Relaxed structures: PtTe2

Films of PtTe2 with (11-20) faces were cut to different thicknesses. Each has the bulk's composition, and bare surfaces. The in-plane lattice was held at the bulk's, and all atoms relaxed.

The (11-20) surface of PtTe2 (P-3m1), 4.1 Å film, relaxed in PBE (VASP):
6
Lattice="5.3792 0 0 0 7.0773 0 0 0 15.0253" pbc="T T F"
Te 3.759 1.567 6.623
Te 1.62 5.51 6.623
Pt 0 3.539 7.07
Pt 0 0 7.955
Te 1.62 1.971 8.402
Te 3.759 5.106 8.402

The (11-20) surface of PtTe2 (P-3m1), 6.1 Å film, relaxed in PBE (VASP):
9
Lattice="5.3792 0 0 0 7.0773 0 0 0 17.0507" pbc="T T F"
Te 4.018 1.317 6.588
Te 1.361 5.761 6.588
Pt 0 3.539 6.774
Pt 0 0 8.525
Te 1.579 2.23 8.525
Te 3.8 4.848 8.525
Pt 0 3.539 10.277
Te 4.018 1.317 10.463
Te 1.361 5.761 10.463

The (11-20) surface of PtTe2 (P-3m1), 8.1 Å film, relaxed in PBE (VASP):
12
Lattice="5.3792 0 0 0 7.0773 0 0 0 19.076" pbc="T T F"
Te 4.271 1.2 6.424
Te 1.108 5.878 6.424
Pt 0 3.539 6.743
Pt 0 0 8.592
Te 1.443 2.274 8.57
Te 3.937 4.803 8.57
Te 3.937 1.265 10.506
Pt 0 3.539 10.484
Te 1.443 5.813 10.506
Pt 0 0 12.333
Te 1.108 2.339 12.652
Te 4.271 4.738 12.652

The (11-20) surface of PtTe2 (P-3m1), 10.1 Å film, relaxed in PBE (VASP):
15
Lattice="5.3792 0 0 0 7.0773 0 0 0 21.1014" pbc="T T F"
Te 4.21 1.235 6.452
Te 1.169 5.842 6.452
Pt 0 3.539 6.768
Pt 0 0 8.553
Te 1.439 2.272 8.55
Te 3.94 4.805 8.55
Te 4.015 1.239 10.551
Pt 0 3.539 10.551
Te 1.364 5.838 10.551
Pt 0 0 12.548
Te 1.439 2.272 12.551
Te 3.94 4.805 12.551
Pt 0 3.539 14.334
Te 4.21 1.235 14.65
Te 1.169 5.842 14.65
